Relaxed structures: NbW2SnS8

In NbW2SnS8, one S atom in 24 (site 2 of 4) was replaced by P, Se or Te. All runs used one cell of 36 atoms, in which the atoms and the lattice relaxed.

P substituting for S (site 2 of 4) in NbW2SnS8 (P-6m2), 1 in 24, relaxed in r2SCAN+rVV10 (VASP):
{"group": "P31m", "cell": {"a": 5.745, "c": 24.611}, "sites": [["Nb", "3c", 0, 0.3348, 0.9995], ["P", "1a", 0, 0, 0.9379], ["S", "1a", 0, 0, 0.0638], ["S", "1a", 0, 0, 0.4334], ["S", "1a", 0, 0, 0.5666], ["S", "2b", "1/3", "2/3", 0.064], ["S", "2b", "1/3", "2/3", 0.4334], ["S", "2b", "1/3", "2/3", 0.5666], ["S", "2b", "1/3", "2/3", 0.9362], ["S", "3c", 0, 0.333, 0.813], ["S", "3c", 0, 0.3332, 0.187], ["S", "3c", 0, 0.3334, 0.3102], ["S", "3c", 0, 0.3335, 0.6898], ["Sn", "3c", 0, 0.3333, 0.5], ["W", "1a", 0, 0, 0.2486], ["W", "1a", 0, 0, 0.7513], ["W", "2b", "1/3", "2/3", 0.2486], ["W", "2b", "1/3", "2/3", 0.7514]]}

P substituting for S (site 2 of 4) in NbW2SnS8 (P-6m2), 1 in 24, relaxed in rev-vdW-DF2 (VASP):
{"group": "P31m", "cell": {"a": 5.742, "c": 24.372}, "sites": [["Nb", "3c", 0, 0.3359, 0.9994], ["P", "1a", 0, 0, 0.9365], ["S", "1a", 0, 0, 0.0644], ["S", "1a", 0, 0, 0.4318], ["S", "1a", 0, 0, 0.5682], ["S", "2b", "1/3", "2/3", 0.065], ["S", "2b", "1/3", "2/3", 0.4318], ["S", "2b", "1/3", "2/3", 0.5682], ["S", "2b", "1/3", "2/3", 0.935], ["S", "3c", 0, 0.3328, 0.814], ["S", "3c", 0, 0.3331, 0.1861], ["S", "3c", 0, 0.3334, 0.3115], ["S", "3c", 0, 0.3335, 0.6886], ["Sn", "3c", 0, 0.3333, 0.5], ["W", "1a", 0, 0, 0.2488], ["W", "1a", 0, 0, 0.7512], ["W", "2b", "1/3", "2/3", 0.2487], ["W", "2b", "1/3", "2/3", 0.7514]]}

Se substituting for S (site 2 of 4) in NbW2SnS8 (P-6m2), 1 in 24, relaxed in r2SCAN+rVV10 (VASP):
{"group": "P31m", "cell": {"a": 5.745, "c": 24.724}, "sites": [["Nb", "3c", 0, 0.6635, 0.9979], ["S", "1a", 0, 0, 0.4342], ["S", "1a", 0, 0, 0.5668], ["S", "1a", 0, 0, 0.9362], ["S", "2b", "1/3", "2/3", 0.0611], ["S", "2b", "1/3", "2/3", 0.4342], ["S", "2b", "1/3", "2/3", 0.5668], ["S", "2b", "1/3", "2/3", 0.9345], ["S", "3c", 0, 0.6662, 0.1889], ["S", "3c", 0, 0.6666, 0.6892], ["S", "3c", 0, 0.6668, 0.3115], ["S", "3c", 0, 0.6668, 0.8119], ["Se", "1a", 0, 0, 0.0678], ["Sn", "3c", 0, 0.6667, 0.5005], ["W", "1a", 0, 0, 0.2501], ["W", "1a", 0, 0, 0.7505], ["W", "2b", "1/3", "2/3", 0.2502], ["W", "2b", "1/3", "2/3", 0.7506]]}

Se substituting for S (site 2 of 4) in NbW2SnS8 (P-6m2), 1 in 24, relaxed in rev-vdW-DF2 (VASP):
{"group": "P31m", "cell": {"a": 5.743, "c": 24.499}, "sites": [["Nb", "3c", 0, 0.6634, 0.9979], ["S", "1a", 0, 0, 0.4325], ["S", "1a", 0, 0, 0.5682], ["S", "1a", 0, 0, 0.9353], ["S", "2b", "1/3", "2/3", 0.0622], ["S", "2b", "1/3", "2/3", 0.4325], ["S", "2b", "1/3", "2/3", 0.5682], ["S", "2b", "1/3", "2/3", 0.9335], ["S", "3c", 0, 0.6662, 0.1883], ["S", "3c", 0, 0.6666, 0.6878], ["S", "3c", 0, 0.6668, 0.313], ["S", "3c", 0, 0.6668, 0.8125], ["Se", "1a", 0, 0, 0.069], ["Sn", "3c", 0, 0.6667, 0.5004], ["W", "1a", 0, 0, 0.2506], ["W", "1a", 0, 0, 0.7502], ["W", "2b", "1/3", "2/3", 0.2507], ["W", "2b", "1/3", "2/3", 0.7502]]}

Te substituting for S (site 2 of 4) in NbW2SnS8 (P-6m2), 1 in 24, relaxed in r2SCAN+rVV10 (VASP):
{"group": "P31m", "cell": {"a": 5.755, "c": 25.015}, "sites": [["Nb", "3c", 0, 0.6605, 0.9927], ["S", "1a", 0, 0, 0.4363], ["S", "1a", 0, 0, 0.5672], ["S", "1a", 0, 0, 0.9338], ["S", "2b", "1/3", "2/3", 0.0555], ["S", "2b", "1/3", "2/3", 0.4362], ["S", "2b", "1/3", "2/3", 0.5672], ["S", "2b", "1/3", "2/3", 0.93], ["S", "3c", 0, 0.6654, 0.1938], ["S", "3c", 0, 0.6666, 0.6883], ["S", "3c", 0, 0.6669, 0.8094], ["S", "3c", 0, 0.667, 0.315], ["Sn", "3c", 0, 0.6667, 0.5017], ["Te", "1a", 0, 0, 0.0724], ["W", "1a", 0, 0, 0.2542], ["W", "1a", 0, 0, 0.7488], ["W", "2b", "1/3", "2/3", 0.2545], ["W", "2b", "1/3", "2/3", 0.7489]]}

Te substituting for S (site 2 of 4) in NbW2SnS8 (P-6m2), 1 in 24, relaxed in rev-vdW-DF2 (VASP):
{"group": "P31m", "cell": {"a": 5.753, "c": 24.779}, "sites": [["Nb", "3c", 0, 0.6604, 0.9928], ["S", "1a", 0, 0, 0.4346], ["S", "1a", 0, 0, 0.5687], ["S", "1a", 0, 0, 0.9328], ["S", "2b", "1/3", "2/3", 0.0567], ["S", "2b", "1/3", "2/3", 0.4346], ["S", "2b", "1/3", "2/3", 0.5687], ["S", "2b", "1/3", "2/3", 0.9291], ["S", "3c", 0, 0.6654, 0.1931], ["S", "3c", 0, 0.6666, 0.6869], ["S", "3c", 0, 0.6669, 0.8101], ["S", "3c", 0, 0.667, 0.3163], ["Sn", "3c", 0, 0.6667, 0.5017], ["Te", "1a", 0, 0, 0.0737], ["W", "1a", 0, 0, 0.2545], ["W", "1a", 0, 0, 0.7484], ["W", "2b", "1/3", "2/3", 0.2548], ["W", "2b", "1/3", "2/3", 0.7485]]}
